Crystal record: Ga4B3N7 (R3m)

Ga4B3N7 was modelled from Sc4Al3N7 (R3m; itself made from ScN by substitution) by replacing Sc by Ga, then replacing Al by B.

The DFT code relaxed the cell in HSE06, with the DFT code's soft PAW datasets, plane waves to 420 eV, Gaussian smearing of 0.02 eV, and energies, forces and stresses corrected to twice the k-points along each axis by r2SCAN's change. A copy was also relaxed with r2SCAN and the machine-learned potential PET-OMat-S.

Computing times, on virtual CPUs of a shared Intel Xeon server
Method | k-points | One run
HSE06 | 7×7×7 | 2.1 min on 6 CPUs
r2SCAN | 11×11×11 | 6.1 min on 4 CPUs
r2SCAN (second run) | 11×11×11 | 5.2 min on 1 CPU
HSEsol | 5×5×5 | 2.8 min on 2 CPUs
PET-OMat-S | n/a | under 1 s on 1 CPU
One run is the wall time to compute the 14-atom cell from scratch, at fixed geometry with those k-points, plus any analysis of its bands, orbitals and charges, which differs between methods. Semilocal runs correct the energies, forces and stresses of HSE06 and HSEsol for a coarse k-mesh, and a single run's time leaves them out.

An atom moved by 1.4 Å as the cell relaxed, so its bonds may not be those that it was built with.

The crystal is trigonal (R3m). Its primitive cell in POSCAR format:
Ga4B3N7
1.0
1.4654 2.5382 0
-1.4654 2.5382 0
0 -1.6921 16.8687
N B Ga
7 3 4
Direct
0.6258 0.6258 0.8775
0.9059 0.9059 0.7178
0.1863 0.1863 0.559
0.4797 0.4797 0.4391
0.773 0.773 0.3192
0.0528 0.0528 0.1584
0.3464 0.3464 0.0391
0.0232 0.0232 0.0697
0.1568 0.1568 0.4704
0.4498 0.4498 0.3494
0.3083 0.3083 0.9248
0.5884 0.5884 0.7651
0.8685 0.8685 0.6055
0.735 0.735 0.205

At 0 K, PET-OMat-S finds no imaginary vibration in a supercell of 56 atoms.

Band gap (eV): HSE06 gives 4.05, r2SCAN gives 3.13
Formation energy (eV/atom): HSE06 gives −0.450, r2SCAN gives −0.541, PET-OMat-S gives −0.446
Volume per atom (Å³): HSE06 gives 8.96, r2SCAN gives 9.02, PET-OMat-S gives 9.22
Bulk modulus (GPa): PET-OMat-S gives 216

In HSE06 the gap is direct.